Relaxed structures from a DFT study of W on As's site in As2Se3 (C2/m)

They can include metastable forms and reference structures, such as a clean host or a free molecule. Learned potentials proposed many of the starting structures, and made any amorphous part.

A periodic cell (As19Se30W, charge -3, atomic moments summing to 1.6 μB), relaxed in r2SCAN+rVV10:
50
Lattice="-0.8078 0 9.4708 6.8407 -9.333 0.0162 6.8407 9.333 0.0162" pbc="T T T"
Se 5.103 -1.711 0.062
Se 5.099 1.89 0.151
Se 4.92 -5.645 0.313
Se 11.841 0.058 0.277
Se 5.067 5.603 0.296
As 2.791 1.937 1.196
As 9.464 3.757 1.189
As 2.888 -1.738 1.3
As 9.659 -3.643 1.505
As 9.59 -0.173 1.545
Se 7.062 -3.799 2.656
Se 7.26 7.519 2.686
Se 7.162 -7.493 2.779
Se 7.042 -0.085 2.784
Se 7.018 3.769 2.836
Se 10.557 -1.851 3.035
Se 3.565 -3.758 3.113
Se 3.641 0.031 3.219
Se 3.536 3.795 3.246
Se 10.195 1.826 3.264
As 8.114 -5.624 4.075
As 1.405 0.011 4.078
As 7.98 1.9 4.149
As 8.209 5.669 4.073
As 7.615 -1.971 4.216
As 5.287 -2.104 5.168
As 4.687 -5.728 5.276
As 11.516 -0.019 5.401
As 4.779 5.585 5.458
As 4.631 1.612 5.96
Se 9.298 3.781 6.226
Se 9.353 -3.698 6.344
Se 9.291 -0.047 6.347
Se 2.266 1.914 6.335
Se 2.538 -1.713 6.452
Se 5.843 -4.013 6.602
Se 5.681 -7.516 6.69
Se 5.764 7.537 6.718
Se 5.975 -0.581 6.881
Se 5.743 3.882 6.881
W 3.624 0.171 7.782
As 3.269 -3.56 7.981
As 10.136 -1.802 8.192
As 10.059 1.864 8.236
As 3.333 3.911 8.203
Se 1.327 0.089 9.099
Se 7.775 1.936 9.143
Se 7.892 5.702 9.172
Se 7.835 -5.607 9.252
Se 7.875 -1.908 9.268

A periodic cell (As19Se30W, charge -2, atomic moments summing to 0.9 μB), relaxed in r2SCAN+rVV10:
50
Lattice="-0.8078 0 9.4708 6.8407 -9.333 0.0162 6.8407 9.333 0.0162" pbc="T T T"
Se 5.081 -1.881 0.137
Se 5.091 1.68 0.103
Se 5.009 -5.661 0.326
Se 4.966 5.624 0.321
Se 11.769 -0.061 0.359
As 2.814 -1.903 1.212
As 2.86 1.684 1.194
As 9.509 -3.794 1.279
As 9.446 0.001 1.326
As 9.541 3.787 1.383
Se 7.14 -7.535 2.698
Se 7.009 -3.827 2.699
Se 6.972 -0.021 2.703
Se 7.056 3.805 2.669
Se 7.127 7.469 2.785
Se 3.515 -3.74 3.181
Se 10.144 -1.902 3.197
Se 3.541 -0.04 3.17
Se 10.192 1.819 3.24
Se 3.483 3.728 3.168
As 8.075 -5.685 4.034
As 7.914 1.887 3.997
As 7.908 -1.925 4.057
As 1.312 -0.015 4.058
As 8.15 5.667 4.117
As 5.108 2.159 5.328
As 4.671 5.73 5.285
As 11.562 0.009 5.394
As 4.923 -5.629 5.466
As 4.71 -1.331 5.915
Se 9.314 -3.779 6.32
Se 9.328 -0.017 6.298
Se 2.839 1.777 6.286
Se 9.451 3.664 6.293
Se 2.248 -1.967 6.491
Se 5.865 4.03 6.647
Se 5.661 7.49 6.724
Se 5.775 -7.61 6.781
Se 5.78 -3.946 6.875
Se 6.044 0.57 6.923
W 3.667 -0.178 7.751
As 3.377 -3.841 8.055
As 10.066 -1.849 8.15
As 3.366 3.737 8.14
As 10.149 1.854 8.245
Se 1.331 -0.066 9.006
Se 7.93 -5.708 9.101
Se 7.77 -1.89 9.173
Se 7.833 1.896 9.225
Se 7.862 5.552 9.221

A periodic cell (As19Se30W, atomic moments summing to 0.9 μB), relaxed in r2SCAN+rVV10:
50
Lattice="-0.8078 0 9.4708 6.8407 -9.333 0.0162 6.8407 9.333 0.0162" pbc="T T T"
Se 5.06 -1.768 0.136
Se 5.028 1.774 0.156
Se 5.064 -5.585 0.346
Se 5.026 5.576 0.252
Se 11.854 -0.04 0.362
As 9.515 -3.671 1.231
As 2.772 -1.911 1.251
As 2.778 1.871 1.403
As 9.617 0.126 1.5
As 9.636 3.586 1.487
Se 6.954 3.761 2.64
Se 7.077 -3.761 2.725
Se 6.914 -0.01 2.667
Se 7.209 -7.485 2.779
Se 7.19 7.459 2.758
Se 10.271 1.847 3.138
Se 3.507 -3.792 3.303
Se 10.235 -1.822 3.269
Se 3.584 0.007 3.262
Se 3.564 3.731 3.275
As 7.968 -1.855 4.058
As 1.359 -0.003 4.137
As 8.063 5.569 4.098
As 8.138 -5.612 4.155
As 7.318 1.894 4.156
As 4.934 1.963 5.107
As 4.827 -1.969 5.313
As 4.828 -5.627 5.418
As 4.808 5.653 5.355
As 11.648 0.009 5.45
Se 9.416 -3.722 6.278
Se 2.604 -1.824 6.349
Se 9.394 0.036 6.383
Se 9.432 3.692 6.378
Se 2.478 1.715 6.482
Se 5.81 3.767 6.64
Se 5.833 -3.773 6.706
Se 5.551 0.006 6.728
Se 5.792 7.506 6.748
Se 5.812 -7.492 6.792
W 3.28 0.056 7.977
As 3.341 -3.843 8.22
As 10.113 -1.784 8.168
As 10.18 1.849 8.213
As 3.368 3.784 8.178
Se 7.836 -1.954 9.143
Se 7.892 1.9 9.23
Se 7.896 5.683 9.185
Se 7.894 -5.635 9.255
Se 1.127 -0.02 9.29

A periodic cell (As19Se30W, atomic moments summing to 2.4 μB), relaxed in r2SCAN+rVV10:
50
Lattice="-0.8078 0 9.4708 6.8407 -9.333 0.0162 6.8407 9.333 0.0162" pbc="T T T"
Se 5.077 1.704 0.149
Se 5.041 -1.881 0.189
Se 4.975 -5.625 0.343
Se 11.814 0.002 0.324
Se 5.037 5.614 0.3
As 9.549 -3.765 1.273
As 2.739 -1.866 1.283
As 9.487 -0.001 1.302
As 2.835 1.78 1.271
As 9.489 3.739 1.384
Se 7.141 -7.477 2.687
Se 7.065 -3.801 2.709
Se 7.014 -0.043 2.688
Se 7 3.756 2.655
Se 7.073 7.502 2.701
Se 3.417 -3.753 3.175
Se 10.225 -1.879 3.206
Se 3.5 -0.046 3.198
Se 10.207 1.856 3.22
Se 3.529 3.729 3.242
As 1.25 0.002 4.034
As 7.941 1.855 4.009
As 8.012 5.625 4.034
As 8.108 -5.655 4.068
As 7.987 -1.917 4.061
As 5.006 2.062 5.312
As 4.759 5.701 5.312
As 4.793 -5.559 5.431
As 11.636 0.057 5.397
As 4.661 -1.716 5.808
Se 9.406 -3.747 6.321
Se 9.405 0.012 6.302
Se 2.79 1.76 6.299
Se 9.393 3.71 6.289
Se 2.344 -1.905 6.423
Se 5.86 3.899 6.668
Se 5.749 7.526 6.739
Se 5.774 -7.451 6.761
Se 5.722 -3.737 6.882
Se 5.926 0.361 6.917
W 3.576 -0.152 7.865
As 10.167 -1.853 8.149
As 3.3 -3.868 8.233
As 10.122 1.835 8.184
As 3.403 3.751 8.162
Se 7.94 -5.667 9.135
Se 1.291 0.003 9.087
Se 7.846 -1.913 9.183
Se 7.81 1.85 9.181
Se 7.81 5.58 9.231

A periodic cell (As19Se30W, charge +2, atomic moments summing to 0.9 μB), relaxed in r2SCAN+rVV10:
50
Lattice="-0.8078 0 9.4708 6.8407 -9.333 0.0162 6.8407 9.333 0.0162" pbc="T T T"
Se 5.069 -1.79 0.168
Se 5.066 1.795 0.167
Se 4.998 -5.614 0.328
Se 11.818 0 0.349
Se 5.006 5.616 0.32
As 9.508 -3.672 1.3
As 9.509 0.002 1.334
As 9.5 3.67 1.297
As 2.779 -1.951 1.384
As 2.778 1.949 1.384
Se 7.187 -7.473 2.709
Se 7.012 -3.76 2.678
Se 6.983 -0.002 2.684
Se 7.001 3.757 2.675
Se 7.19 7.47 2.705
Se 3.42 -3.731 3.219
Se 10.201 -1.862 3.208
Se 10.197 1.866 3.2
Se 3.432 3.729 3.228
Se 3.516 -0.003 3.269
As 7.936 -1.88 4.039
As 7.93 1.879 4.033
As 8.012 -5.579 4.11
As 1.285 -0.001 4.115
As 8.002 5.575 4.108
As 4.852 -5.63 5.423
As 4.854 -1.923 5.368
As 11.677 0.001 5.433
As 4.848 1.919 5.369
As 4.843 5.629 5.414
Se 9.435 -3.736 6.313
Se 9.432 0.004 6.319
Se 9.439 3.738 6.315
Se 2.642 -1.793 6.398
Se 2.638 1.79 6.397
Se 5.817 -7.487 6.787
Se 5.81 -3.757 6.763
Se 5.66 -0.004 6.81
Se 5.806 3.756 6.758
Se 5.815 7.487 6.777
W 3.365 -0.004 8.13
As 3.345 -3.83 8.191
As 10.174 -1.825 8.17
As 10.173 1.821 8.173
As 3.35 3.825 8.191
Se 7.881 -5.645 9.234
Se 7.852 -1.888 9.16
Se 1.194 0.001 9.192
Se 7.848 1.877 9.156
Se 7.877 5.646 9.225

A periodic cell (As19Se30W, charge -4, atomic moments summing to 0.9 μB), relaxed in r2SCAN+rVV10:
50
Lattice="-0.8078 0 9.4708 6.8407 -9.333 0.0162 6.8407 9.333 0.0162" pbc="T T T"
Se 5.073 -1.694 0.074
Se 5.095 1.865 0.11
Se 4.903 -5.683 0.332
Se 11.817 0.087 0.265
Se 5.067 5.628 0.275
As 2.832 1.93 1.18
As 9.446 3.787 1.205
As 2.878 -1.683 1.277
As 9.676 -3.713 1.462
As 9.555 -0.19 1.586
Se 7.098 -3.863 2.705
Se 7.252 7.583 2.738
Se 7.187 -7.479 2.822
Se 7.051 -0.141 2.805
Se 7.002 3.819 2.811
Se 10.556 -1.834 3.04
Se 3.546 -3.727 3.103
Se 3.651 0.026 3.187
Se 3.595 3.752 3.242
Se 10.138 1.876 3.27
As 8.205 -5.654 4.144
As 1.43 0.049 4.105
As 7.919 1.944 4.127
As 8.197 5.723 4.073
As 7.712 -2.016 4.232
As 5.404 -2.165 5.202
As 4.638 -5.709 5.278
As 11.428 0.011 5.357
As 4.848 5.641 5.422
As 4.675 1.284 5.925
Se 9.249 3.819 6.25
Se 9.382 -3.693 6.324
Se 9.214 -0.024 6.335
Se 2.56 -1.757 6.449
Se 2.215 1.943 6.459
Se 5.886 -4.064 6.632
Se 5.618 -7.498 6.651
Se 5.717 7.636 6.697
Se 5.792 4.002 6.81
Se 6.003 -0.595 6.956
W 3.614 0.143 7.743
As 3.231 -3.597 8.002
As 3.394 3.858 8.064
As 10.133 -1.795 8.222
As 10.007 1.867 8.243
Se 1.302 0.098 9.075
Se 7.901 -5.577 9.234
Se 7.74 1.947 9.163
Se 7.869 5.721 9.159
Se 7.861 -1.924 9.289

A periodic cell (As19Se30W, atomic moments summing to 0.9 μB), relaxed in r2SCAN+rVV10:
50
Lattice="-0.8078 0 9.4708 6.8407 -9.333 0.0162 6.8407 9.333 0.0162" pbc="T T T"
Se 5.081 1.691 0.086
Se 5.065 -1.87 0.154
Se 5.001 -5.605 0.332
Se 11.82 -0.022 0.333
Se 5.007 5.578 0.289
As 2.849 1.743 1.201
As 9.518 -3.773 1.295
As 2.769 -1.87 1.273
As 9.476 -0.022 1.32
As 9.491 3.741 1.403
Se 7.019 3.76 2.636
Se 7.128 -7.511 2.674
Se 7.019 -3.798 2.681
Se 6.995 -0.036 2.652
Se 7.11 7.513 2.698
Se 3.524 -0.045 3.143
Se 3.432 -3.74 3.184
Se 10.197 -1.872 3.206
Se 3.485 3.732 3.178
Se 10.194 1.847 3.258
As 8.086 -5.652 4.038
As 7.949 -1.917 4.035
As 1.294 0.013 4.021
As 7.917 1.853 4
As 8.041 5.624 4.045
As 4.739 5.729 5.303
As 11.62 0.069 5.394
As 5.105 2.079 5.41
As 4.835 -5.556 5.462
As 4.625 -1.691 5.939
Se 9.372 -3.735 6.308
Se 9.387 0.017 6.321
Se 2.836 1.71 6.276
Se 9.409 3.704 6.321
Se 2.292 -1.914 6.474
Se 5.855 4.011 6.694
Se 5.716 7.543 6.728
Se 5.795 -7.479 6.763
Se 6.024 0.494 6.948
Se 5.702 -3.81 6.956
W 3.629 -0.212 7.82
As 10.131 -1.831 8.131
As 3.383 3.787 8.144
As 3.258 -3.929 8.207
As 10.148 1.807 8.228
Se 1.318 -0.046 9.03
Se 7.92 -5.646 9.131
Se 7.822 -1.881 9.168
Se 7.831 1.869 9.214
Se 7.783 5.534 9.272

A periodic cell (As19Se30W, charge -1, atomic moments summing to 1.7 μB), relaxed in r2SCAN+rVV10:
50
Lattice="-0.8078 0 9.4708 6.8407 -9.333 0.0162 6.8407 9.333 0.0162" pbc="T T T"
Se 5.041 -1.764 0.197
Se 5.005 1.805 0.188
Se 4.991 5.624 0.311
Se 5.052 -5.568 0.371
Se 11.845 -0.022 0.394
As 9.51 -3.662 1.244
As 2.738 -1.892 1.278
As 2.763 1.867 1.413
As 9.599 0.136 1.522
As 9.63 3.598 1.518
Se 6.921 0.012 2.705
Se 6.955 3.788 2.678
Se 7.198 -7.451 2.831
Se 7.054 -3.744 2.791
Se 7.183 7.468 2.822
Se 10.277 1.872 3.158
Se 3.506 -3.777 3.34
Se 10.226 -1.801 3.301
Se 3.557 0.035 3.275
Se 3.561 3.756 3.308
As 7.96 -1.842 4.1
As 8.142 -5.603 4.204
As 1.343 0.033 4.196
As 7.293 1.919 4.194
As 8.064 5.599 4.15
As 4.9 1.981 5.125
As 4.808 -1.965 5.315
As 4.773 5.672 5.381
As 4.806 -5.626 5.454
As 11.619 0.021 5.487
Se 9.383 -3.691 6.302
Se 2.592 -1.811 6.339
Se 9.377 0.054 6.416
Se 9.417 3.697 6.406
Se 2.447 1.773 6.525
Se 5.789 3.776 6.65
Se 5.824 -3.758 6.723
Se 5.536 0.017 6.737
Se 5.793 -7.483 6.83
Se 5.772 7.516 6.782
W 3.284 0.038 8.001
As 10.122 -1.794 8.222
As 10.163 1.868 8.231
As 3.322 3.752 8.162
As 3.346 -3.806 8.259
Se 7.875 -5.607 9.243
Se 7.831 -1.909 9.184
Se 7.884 5.702 9.19
Se 1.104 -0.002 9.318
Se 7.876 1.909 9.262

A periodic cell (As19Se30W, charge -2, atomic moments summing to 0.8 μB), relaxed in r2SCAN+rVV10:
50
Lattice="-0.8078 0 9.4708 6.8407 -9.333 0.0162 6.8407 9.333 0.0162" pbc="T T T"
Se 5.043 -1.794 0.035
Se 5.05 1.745 0.034
Se 4.987 -5.587 0.288
Se 11.836 -0.024 0.29
Se 5.004 5.537 0.284
As 2.782 -1.817 1.141
As 2.778 1.782 1.134
As 9.489 -0.025 1.3
As 9.556 -3.818 1.358
As 9.549 3.786 1.36
Se 7.09 -7.518 2.688
Se 7.037 -3.781 2.691
Se 7.058 -0.025 2.703
Se 7.028 3.739 2.715
Se 7.091 7.467 2.702
Se 3.505 -0.032 3.093
Se 3.462 -3.714 3.178
Se 3.459 3.664 3.201
Se 10.25 -1.911 3.254
Se 10.245 1.858 3.257
As 8.054 -5.683 4.032
As 1.298 -0.022 3.999
As 7.998 -1.915 4.068
As 7.994 1.872 4.071
As 8.072 5.645 4.054
As 4.708 -5.532 5.388
As 11.627 -0.021 5.391
As 4.684 5.471 5.365
As 4.822 -1.434 5.847
As 4.729 1.404 5.829
Se 9.294 -3.771 6.324
Se 9.413 -0.025 6.291
Se 9.302 3.72 6.316
Se 2.277 -1.88 6.406
Se 2.299 1.841 6.379
Se 5.687 -7.452 6.746
Se 5.671 7.406 6.738
Se 5.665 -3.769 6.829
Se 5.658 3.723 6.81
Se 6.37 -0.063 7.231
W 3.658 -0.02 7.611
As 3.246 -3.764 8.056
As 3.285 3.742 8.086
As 10.155 -1.898 8.168
As 10.154 1.857 8.2
Se 1.32 -0.017 8.946
Se 7.806 -5.62 9.2
Se 7.825 1.862 9.242
Se 7.798 5.567 9.196
Se 7.825 -1.931 9.253

A periodic cell (As39Se60W, charge +3), relaxed in r2SCAN+rVV10:
100
Lattice="-13.6814 0 -0.0324 -6.0329 9.333 -9.487 -6.0329 -9.333 -9.487" pbc="T T T"
Se -13.864 0.002 -18.618
As -16.209 0.001 -17.638
Se -11.834 -1.856 -16.241
Se -18.668 -0.001 -16.218
Se -11.836 1.86 -16.24
Se -15.42 -1.878 -15.814
Se -22.272 0.002 -15.786
Se -15.427 1.881 -15.813
As -10.873 -3.737 -14.877
As -10.839 0.002 -14.868
As -10.875 3.738 -14.875
As -17.656 -1.861 -14.848
As -17.663 1.857 -14.849
As -20.939 -1.921 -13.681
As -20.944 1.926 -13.685
As -14.032 -3.737 -13.553
As -14.096 0 -13.584
As -14.033 3.736 -13.552
Se -16.303 -3.748 -12.721
Se -16.339 -0.001 -12.685
Se -16.302 3.748 -12.716
Se -9.488 -5.594 -12.612
Se -9.42 1.797 -12.55
Se -9.493 5.594 -12.61
Se -9.418 -1.797 -12.547
Se -19.932 -3.761 -12.286
Se -19.93 3.766 -12.288
Se -13.076 -5.605 -12.179
Se -13.09 -1.852 -12.189
Se -20.096 -0.001 -12.192
Se -13.09 1.849 -12.19
Se -13.075 5.604 -12.179
As -8.684 -7.512 -10.779
As -15.537 -5.609 -10.791
As -8.733 -3.846 -10.806
As -15.547 -1.859 -10.801
W -8.714 -0.001 -10.772
As -15.55 1.862 -10.806
As -8.734 3.837 -10.814
As -15.536 5.604 -10.79
As -8.684 7.509 -10.781
Se -10.896 0.002 -9.878
Se -11.036 -7.483 -9.817
Se -17.891 -5.603 -9.805
Se -11.055 -3.734 -9.787
Se -17.906 -1.868 -9.805
Se -17.906 1.874 -9.805
Se -11.05 3.736 -9.786
Se -17.889 5.602 -9.803
Se -11.035 7.484 -9.818
Se -7.837 -1.767 -9.316
Se -7.838 1.769 -9.316
Se -14.668 -7.455 -9.174
Se -14.677 -3.71 -9.193
Se -14.675 0 -9.207
Se -14.677 3.711 -9.192
Se -14.667 7.454 -9.173
Se -7.846 -5.594 -9.146
Se -7.847 5.593 -9.15
As -17.009 -7.466 -8.193
As -10.194 -5.678 -8.187
As -17.026 -3.717 -8.216
As -17.023 0.003 -8.188
As -17.023 3.721 -8.213
As -10.193 5.68 -8.188
As -17.008 7.468 -8.191
As -10.169 -1.98 -8.1
As -10.169 1.986 -8.094
Se -5.811 -3.734 -6.772
Se -12.51 -1.888 -6.778
Se -5.819 0.002 -6.806
Se -12.512 1.891 -6.773
Se -5.811 3.736 -6.778
Se -12.641 -5.614 -6.729
Se -12.641 5.614 -6.724
Se -9.42 -3.708 -6.352
Se -16.254 -5.607 -6.256
Se -16.266 -1.858 -6.321
Se -9.343 0.001 -6.271
Se -16.264 1.861 -6.317
Se -9.418 3.712 -6.347
Se -16.25 5.608 -6.26
As -4.837 -1.862 -5.413
As -4.835 1.863 -5.415
As -11.631 -3.789 -5.329
As -11.536 0.004 -5.318
As -11.626 3.794 -5.324
As -14.909 -3.711 -4.146
As -8.036 -1.855 -4.087
As -14.882 0.005 -4.133
As -8.034 1.852 -4.087
As -14.902 3.715 -4.15
Se -10.286 -1.862 -3.18
Se -10.284 1.861 -3.18
Se -3.436 0.001 -3.132
Se -13.884 -1.859 -2.768
Se -13.883 1.864 -2.766
Se -7.045 -0.002 -2.717
As -9.505 -0.004 -1.303
Se -11.846 0.001 -0.312

A periodic cell (As39Se60W, charge +1, atomic moments summing to 1.7 μB), relaxed in r2SCAN+rVV10:
100
Lattice="-13.6814 0 -0.0324 -6.0329 9.333 -9.487 -6.0329 -9.333 -9.487" pbc="T T T"
Se -13.911 0.001 -18.652
As -16.255 0.001 -17.693
Se -11.863 -1.856 -16.254
Se -18.716 0 -16.266
Se -11.865 1.857 -16.254
Se -15.467 -1.862 -15.835
Se -22.295 0 -15.826
Se -15.467 1.861 -15.835
As -10.882 -3.743 -14.894
As -17.707 -1.873 -14.907
As -10.856 0.001 -14.895
As -17.707 1.874 -14.908
As -10.885 3.744 -14.895
As -20.907 -1.942 -13.732
As -20.907 1.941 -13.732
As -14.117 -3.737 -13.624
As -14.115 0 -13.602
As -14.118 3.737 -13.624
Se -9.504 -5.595 -12.653
Se -16.352 -3.728 -12.694
Se -16.36 0 -12.685
Se -16.352 3.73 -12.694
Se -9.504 5.596 -12.651
Se -9.407 -1.795 -12.601
Se -9.407 1.797 -12.601
Se -13.116 -5.597 -12.257
Se -19.929 -3.763 -12.326
Se -19.93 3.763 -12.326
Se -13.116 5.596 -12.257
Se -13.119 -1.859 -12.232
Se -20.077 0 -12.247
Se -13.119 1.858 -12.233
W -8.671 0 -10.932
As -8.738 -7.488 -10.809
As -15.567 -5.599 -10.837
As -8.729 -3.803 -10.8
As -15.563 -1.867 -10.843
As -15.562 1.866 -10.843
As -8.73 3.802 -10.8
As -15.566 5.597 -10.837
As -8.738 7.486 -10.808
Se -11.071 -7.462 -9.837
Se -17.907 -5.603 -9.841
Se -11.054 -3.73 -9.842
Se -17.917 -1.878 -9.841
Se -10.98 0 -9.831
Se -17.917 1.878 -9.84
Se -11.055 3.729 -9.841
Se -17.907 5.602 -9.84
Se -11.071 7.46 -9.837
Se -7.892 -1.787 -9.295
Se -7.893 1.788 -9.296
Se -14.698 -7.465 -9.208
Se -7.859 -5.595 -9.183
Se -14.701 -3.729 -9.21
Se -14.704 0.001 -9.203
Se -14.7 3.73 -9.211
Se -7.859 5.597 -9.183
Se -14.697 7.466 -9.209
As -17.026 -7.468 -8.227
As -10.199 -5.609 -8.179
As -17.037 -3.715 -8.242
As -10.202 -1.861 -8.21
As -17.027 0.001 -8.224
As -10.202 1.862 -8.21
As -17.037 3.717 -8.242
As -10.199 5.611 -8.178
As -17.025 7.469 -8.226
Se -12.654 -5.59 -6.795
Se -5.837 -3.738 -6.779
Se -12.647 -1.867 -6.787
Se -5.847 0.001 -6.781
Se -12.646 1.869 -6.786
Se -5.834 3.74 -6.778
Se -12.653 5.592 -6.794
Se -16.271 -5.608 -6.298
Se -9.408 -3.744 -6.328
Se -16.279 -1.861 -6.349
Se -9.408 0 -6.337
Se -16.278 1.861 -6.349
Se -9.407 3.744 -6.328
Se -16.269 5.609 -6.297
As -11.645 -3.727 -5.407
As -4.841 -1.86 -5.414
As -11.645 0.001 -5.415
As -4.839 1.86 -5.414
As -11.643 3.728 -5.404
As -14.923 -3.702 -4.173
As -14.915 0 -4.151
As -14.924 3.702 -4.173
As -8.092 -1.868 -4.146
As -8.091 1.868 -4.146
Se -10.324 -1.866 -3.209
Se -3.476 0.001 -3.171
Se -10.324 1.868 -3.209
Se -13.913 -1.857 -2.786
Se -7.089 0 -2.771
Se -13.913 1.856 -2.786
As -9.528 -0.001 -1.352
Se -11.87 -0.001 -0.345

A periodic cell (As39Se60W, charge -1, atomic moments summing to 1.7 μB), relaxed in r2SCAN+rVV10:
100
Lattice="-13.6814 0 -0.0324 -6.0329 9.333 -9.487 -6.0329 -9.333 -9.487" pbc="T T T"
Se -13.887 -0.002 -18.635
As -16.231 -0.02 -17.656
Se -11.818 -1.852 -16.215
Se -18.672 -0.012 -16.231
Se -11.821 1.893 -16.234
Se -15.458 -1.894 -15.811
Se -22.263 0.004 -15.817
Se -15.431 1.835 -15.783
As -10.835 -3.749 -14.907
As -17.667 1.85 -14.872
As -10.838 3.75 -14.89
As -17.689 -1.893 -14.844
As -10.8 -0.01 -14.844
As -14.149 -3.751 -13.625
As -14.081 -0.003 -13.591
As -20.622 2.075 -13.586
As -14.056 3.727 -13.595
As -21.125 -1.685 -13.082
Se -9.517 -5.64 -12.671
Se -16.376 -3.747 -12.668
Se -16.319 0.021 -12.678
Se -9.21 1.761 -12.678
Se -16.287 3.735 -12.663
Se -9.456 5.599 -12.665
Se -9.773 -1.93 -12.548
Se -13.104 -5.594 -12.261
Se -19.828 3.99 -12.263
Se -13.152 -1.885 -12.209
Se -13.041 1.849 -12.238
Se -13.055 5.598 -12.238
Se -20.028 -3.796 -12.069
Se -19.679 0.531 -12.014
W -8.397 -0.194 -11.173
As -8.739 -7.498 -10.778
As -15.569 -5.611 -10.799
As -15.579 -1.855 -10.839
As -15.499 1.89 -10.76
As -8.643 3.734 -10.813
As -15.533 5.607 -10.795
As -8.724 7.464 -10.781
As -8.739 -3.869 -10.747
Se -10.767 -0.047 -9.967
Se -10.966 3.681 -9.887
Se -11.066 -7.474 -9.797
Se -17.894 -5.604 -9.828
Se -17.919 -1.824 -9.827
Se -17.817 1.934 -9.767
Se -17.847 5.595 -9.801
Se -11.038 7.448 -9.811
Se -11.111 -3.781 -9.718
Se -7.799 1.691 -9.354
Se -7.815 -1.897 -9.321
Se -14.677 -7.458 -9.171
Se -7.85 -5.619 -9.151
Se -14.707 -3.725 -9.19
Se -14.658 -0.021 -9.182
Se -14.606 3.751 -9.168
Se -14.664 7.483 -9.156
Se -7.828 5.578 -9.132
As -10.124 -1.878 -8.256
As -10.069 1.754 -8.323
As -17.012 -7.472 -8.165
As -17.036 -3.723 -8.224
As -16.997 0.012 -8.199
As -10.149 5.55 -8.162
As -16.986 7.481 -8.162
As -10.209 -5.605 -8.133
As -16.94 3.763 -8.148
Se -12.612 -5.588 -6.763
Se -12.605 -1.854 -6.785
Se -5.79 0.004 -6.769
Se -12.609 1.84 -6.81
Se -5.757 3.712 -6.81
Se -5.814 -3.733 -6.737
Se -12.639 5.574 -6.735
Se -16.248 -5.576 -6.356
Se -9.363 -3.746 -6.327
Se -16.252 -1.86 -6.348
Se -9.345 -0.015 -6.337
Se -16.215 1.87 -6.304
Se -9.36 3.721 -6.324
Se -16.23 5.654 -6.306
As -11.597 -3.702 -5.4
As -4.802 -1.861 -5.389
As -11.594 0.007 -5.435
As -4.792 1.87 -5.4
As -11.61 3.68 -5.422
As -14.86 -3.593 -4.156
As -8.042 -1.868 -4.114
As -14.891 0.053 -4.136
As -8.064 1.855 -4.128
As -14.905 3.781 -4.09
Se -10.275 -1.874 -3.181
Se -3.453 -0.011 -3.159
Se -10.293 1.852 -3.188
Se -13.875 -1.783 -2.765
Se -7.043 -0.002 -2.753
Se -13.901 1.881 -2.759
As -9.518 0.006 -1.301
Se -11.843 0.004 -0.334

A periodic cell (As39Se60W, charge -3), relaxed in r2SCAN+rVV10:
100
Lattice="-13.6814 0 -0.0324 -6.0329 9.333 -9.487 -6.0329 -9.333 -9.487" pbc="T T T"
Se -13.866 0.031 -18.667
As -16.11 -0.179 -17.485
Se -11.818 -2.049 -16.464
Se -18.714 -0.074 -16.153
Se -11.863 1.981 -16.087
Se -15.216 -1.913 -15.978
Se -22.377 0.01 -15.68
Se -15.488 1.836 -15.73
As -10.927 -3.75 -14.984
As -17.71 1.843 -14.774
As -10.831 3.885 -14.849
As -17.994 -1.959 -14.715
As -10.864 0.228 -14.657
As -20.312 -2.068 -13.717
As -14.241 -0.026 -13.659
As -14.276 3.761 -13.711
As -14.075 -3.765 -13.567
As -21.389 1.359 -13.125
Se -9.489 -5.553 -12.695
Se -16.452 -0.076 -12.679
Se -10.143 1.757 -12.679
Se -16.474 3.767 -12.695
Se -9.448 5.659 -12.705
Se -16.314 -3.79 -12.635
Se -9.458 -1.804 -12.56
Se -13.131 -1.852 -12.252
Se -13.133 5.567 -12.348
Se -13.054 -5.61 -12.214
Se -19.808 -3.959 -12.232
Se -13.328 1.85 -12.249
Se -19.811 -0.399 -12.06
Se -19.91 3.948 -12.104
W -8.654 0.106 -11.264
As -8.803 -3.652 -10.928
As -15.668 1.871 -10.899
As -15.58 -5.651 -10.778
As -15.552 -1.905 -10.778
As -8.484 3.796 -10.816
As -15.522 5.671 -10.766
As -8.763 7.511 -10.847
As -8.747 -7.436 -10.695
Se -10.943 0.03 -9.897
Se -11.056 -7.4 -9.797
Se -17.864 -5.631 -9.782
Se -11.042 -3.696 -9.839
Se -17.882 -1.932 -9.801
Se -18.022 1.858 -9.827
Se -11.103 3.716 -9.801
Se -17.878 5.658 -9.823
Se -11.026 7.45 -9.802
Se -7.892 -1.655 -9.419
Se -7.857 1.777 -9.419
Se -14.649 -3.728 -9.151
Se -14.737 0.039 -9.226
Se -14.73 3.68 -9.214
Se -7.806 5.519 -9.222
Se -14.604 7.437 -9.209
Se -14.694 -7.507 -9.056
Se -7.884 -5.587 -9.122
As -10.235 1.944 -8.371
As -10.103 -1.729 -8.269
As -10.214 -5.598 -8.233
As -17.066 0.014 -8.247
As -17.052 3.719 -8.233
As -17 -7.482 -8.084
As -16.959 -3.731 -8.14
As -10.111 5.608 -8.117
As -17.169 7.437 -8.093
Se -5.791 -3.657 -6.79
Se -12.633 -1.844 -6.784
Se -12.595 1.85 -6.81
Se -5.861 3.64 -6.778
Se -12.645 5.534 -6.769
Se -12.671 -5.608 -6.687
Se -5.844 -0.019 -6.748
Se -16.241 -1.836 -6.353
Se -16.293 1.858 -6.368
Se -16.3 5.561 -6.356
Se -16.238 -5.6 -6.288
Se -9.37 0.002 -6.291
Se -9.358 3.74 -6.335
Se -9.373 -3.72 -6.25
As -11.635 -3.713 -5.393
As -4.785 -1.839 -5.371
As -11.611 -0.01 -5.422
As -4.854 1.853 -5.409
As -11.585 3.691 -5.407
As -8.112 -1.852 -4.169
As -14.799 -3.716 -4.082
As -14.882 0.029 -4.112
As -8.044 1.852 -4.084
As -14.881 3.671 -4.14
Se -10.281 1.872 -3.163
Se -10.308 -1.841 -3.136
Se -3.466 0.014 -3.149
Se -13.869 -1.762 -2.773
Se -7.042 -0.007 -2.759
Se -13.875 1.857 -2.761
As -9.504 -0.068 -1.212
Se -11.859 -0.009 -0.288
